Relaxed structures: Co2NiAl

Hydrostatic pressure was applied to Co2NiAl. The atoms and the lattice relaxed at each pressure.

Co2NiAl (P4/mmm), spin-polarized, relaxed in BEEF-vdW (VASP):
{"group": "P4/mmm", "cell": {"a": 3.49, "c": 3.79}, "sites": [["Al", "1a", 0, 0, 0], ["Co", "2e", 0, 0.5, 0.5], ["Ni", "1c", 0.5, 0.5, 0]]}

Co2NiAl (P4/mmm), spin-polarized, relaxed in revTPSS (VASP):
{"group": "P4/mmm", "cell": {"a": 3.434, "c": 3.741}, "sites": [["Al", "1a", 0, 0, 0], ["Co", "2e", 0, 0.5, 0.5], ["Ni", "1c", 0.5, 0.5, 0]]}

Co2NiAl (P4/mmm), at 3 GPa, spin-polarized, relaxed in r2SCAN (our DFT code):
{"group": "P4/mmm", "cell": {"a": 3.413, "c": 3.805}, "sites": [["Al", "1a", 0, 0, 0], ["Co", "2e", 0, 0.5, 0.5], ["Ni", "1c", 0.5, 0.5, 0]]}

Co2NiAl (P4/mmm), at 3 GPa, spin-polarized, relaxed in PBEsol (our DFT code):
{"group": "P4/mmm", "cell": {"a": 3.434, "c": 3.667}, "sites": [["Al", "1a", 0, 0, 0], ["Co", "2e", 0, 0.5, 0.5], ["Ni", "1c", 0.5, 0.5, 0]]}

Co2NiAl (P4/mmm), at 3 GPa, spin-polarized, relaxed in BEEF-vdW (VASP):
{"group": "P4/mmm", "cell": {"a": 3.473, "c": 3.763}, "sites": [["Al", "1a", 0, 0, 0], ["Co", "2e", 0, 0.5, 0.5], ["Ni", "1c", 0.5, 0.5, 0]]}

Co2NiAl (P4/mmm), at 3 GPa, spin-polarized, relaxed in revTPSS (VASP):
{"group": "P4/mmm", "cell": {"a": 3.42, "c": 3.719}, "sites": [["Al", "1a", 0, 0, 0], ["Co", "2e", 0, 0.5, 0.5], ["Ni", "1c", 0.5, 0.5, 0]]}

Co2NiAl (P4/mmm), at 3 GPa, spin-polarized, relaxed in HSE06 (our DFT code):
{"group": "P4/mmm", "cell": {"a": 3.412, "c": 3.95}, "sites": [["Al", "1a", 0, 0, 0], ["Co", "2e", 0, 0.5, 0.5], ["Ni", "1c", 0.5, 0.5, 0]]}

Co2NiAl (P4/mmm), at 6 GPa, spin-polarized, relaxed in r2SCAN (our DFT code):
{"group": "P4/mmm", "cell": {"a": 3.399, "c": 3.783}, "sites": [["Al", "1a", 0, 0, 0], ["Co", "2e", 0, 0.5, 0.5], ["Ni", "1c", 0.5, 0.5, 0]]}

Co2NiAl (P4/mmm), at 6 GPa, spin-polarized, relaxed in PBEsol (our DFT code):
{"group": "P4/mmm", "cell": {"a": 3.419, "c": 3.649}, "sites": [["Al", "1a", 0, 0, 0], ["Co", "2e", 0, 0.5, 0.5], ["Ni", "1c", 0.5, 0.5, 0]]}

Co2NiAl (P4/mmm), at 6 GPa, spin-polarized, relaxed in BEEF-vdW (VASP):
{"group": "P4/mmm", "cell": {"a": 3.458, "c": 3.738}, "sites": [["Al", "1a", 0, 0, 0], ["Co", "2e", 0, 0.5, 0.5], ["Ni", "1c", 0.5, 0.5, 0]]}

Co2NiAl (P4/mmm), at 6 GPa, spin-polarized, relaxed in revTPSS (VASP):
{"group": "P4/mmm", "cell": {"a": 3.406, "c": 3.698}, "sites": [["Al", "1a", 0, 0, 0], ["Co", "2e", 0, 0.5, 0.5], ["Ni", "1c", 0.5, 0.5, 0]]}

Co2NiAl (P4/mmm), at 6 GPa, spin-polarized, relaxed in HSE06 (our DFT code):
{"group": "P4/mmm", "cell": {"a": 3.395, "c": 3.924}, "sites": [["Al", "1a", 0, 0, 0], ["Co", "2e", 0, 0.5, 0.5], ["Ni", "1c", 0.5, 0.5, 0]]}

Co2NiAl (P4/mmm), at 12 GPa, spin-polarized, relaxed in r2SCAN (our DFT code):
{"group": "P4/mmm", "cell": {"a": 3.373, "c": 3.741}, "sites": [["Al", "1a", 0, 0, 0], ["Co", "2e", 0, 0.5, 0.5], ["Ni", "1c", 0.5, 0.5, 0]]}

Co2NiAl (P4/mmm), at 12 GPa, spin-polarized, relaxed in PBEsol (our DFT code):
{"group": "P4/mmm", "cell": {"a": 3.393, "c": 3.614}, "sites": [["Al", "1a", 0, 0, 0], ["Co", "2e", 0, 0.5, 0.5], ["Ni", "1c", 0.5, 0.5, 0]]}

Co2NiAl (P4/mmm), at 12 GPa, spin-polarized, relaxed in LDA (VASP):
{"group": "P4/mmm", "cell": {"a": 3.373, "c": 3.541}, "sites": [["Al", "1a", 0, 0, 0], ["Co", "2e", 0, 0.5, 0.5], ["Ni", "1c", 0.5, 0.5, 0]]}

Co2NiAl (P4/mmm), at 12 GPa, spin-polarized, relaxed in BEEF-vdW (VASP):
{"group": "P4/mmm", "cell": {"a": 3.43, "c": 3.694}, "sites": [["Al", "1a", 0, 0, 0], ["Co", "2e", 0, 0.5, 0.5], ["Ni", "1c", 0.5, 0.5, 0]]}

Co2NiAl (P4/mmm), at 12 GPa, spin-polarized, relaxed in revTPSS (VASP):
{"group": "P4/mmm", "cell": {"a": 3.381, "c": 3.66}, "sites": [["Al", "1a", 0, 0, 0], ["Co", "2e", 0, 0.5, 0.5], ["Ni", "1c", 0.5, 0.5, 0]]}

Co2NiAl (P4/mmm), at 12 GPa, spin-polarized, relaxed in HSE06 (our DFT code):
{"group": "P4/mmm", "cell": {"a": 3.361, "c": 3.854}, "sites": [["Al", "1a", 0, 0, 0], ["Co", "2e", 0, 0.5, 0.5], ["Ni", "1c", 0.5, 0.5, 0]]}
